Trigonal CuAsSe from first principles

The starting structure is a calculated one from the Alexandria database (agm005630725).

Method
Structure relaxed by r2SCAN in our DFT code. Relaxed separately: the hybrid HSE06 (our DFT code).

Computing times, on virtual CPUs of a shared AMD EPYC server
Method | k-points | One run
r2SCAN (our DFT code) | 11×11×4 | 56 s on 1 CPU
r2SCAN+D3(BJ) (our DFT code) | 11×11×4 | 71 s on 1 CPU
OFR2 (VASP) | 11×11×4 | not given
HSE06 (our DFT code) | 10×10×4 | 49 s on 8 CPUs
One run is the wall time to compute the 6-atom cell from scratch, at fixed geometry with those k-points, plus any analysis of its bands, orbitals and charges, which differs between methods.

The plasma energy is the unscreened one, from the bands' slopes on the Fermi surface, which was sampled on a fine grid of its own, and not on the k-mesh. It is not the plasmon's energy, which is shifted by transitions between bands. Among metals that have been measured, Drude fits to optical data mostly come within 10% of such values for simple and noble metals. They are up to about 40% lower for transition metals and their compounds, and lower still for strongly correlated ones. The mean over directions is a root mean square. The product ρλ of resistivity and mean free path follows from the Fermi surface alone, which was sampled on a fine grid of its own, and not on the k-mesh. It assumes one mean free path λ for all electrons, and gives neither ρ nor λ by itself. The smaller it is, the less resistivity a thin film's or wire's surfaces add. As a guide to real films it is rough: among metals that have been measured, fits to resistivity against thickness match it for some, and are larger for most, at times tenfold. The mean over directions is a harmonic one. HSE06 tends to make a metal's bands too wide and its moments too large, so a GGA is often nearer to measurement.

Structure
The crystal is trigonal (P-3m1). Its primitive cell in fractional coordinates:
a, b, c = 3.919, 3.919, 9.688 Å; α, β, γ = 90°, 90°, 120°
Cu 0.3333 0.6667 0.1958
Cu 0.6667 0.3333 0.8042
As 0.3333 0.6667 0.4382
As 0.6667 0.3333 0.5618
Se 0 0 0.1276
Se 0 0 0.8724

Properties
Method | Formation energy (eV/atom) | Volume per atom (Å³) | Drude plasma energy (mean over directions), in eV | Resistivity times mean free path, ρλ (mean over directions), in 10⁻¹⁶ Ω m²
r2SCAN | −0.112 | 21.48 | 3.18 | 27.8
HSE06 | −0.121 | 21.73 | n/a | n/a

It has no band gap in r2SCAN. It has none in HSE06 either.

Stability
At 0 K, PBEsol in our DFT code finds no imaginary vibration in a supercell of 192 atoms.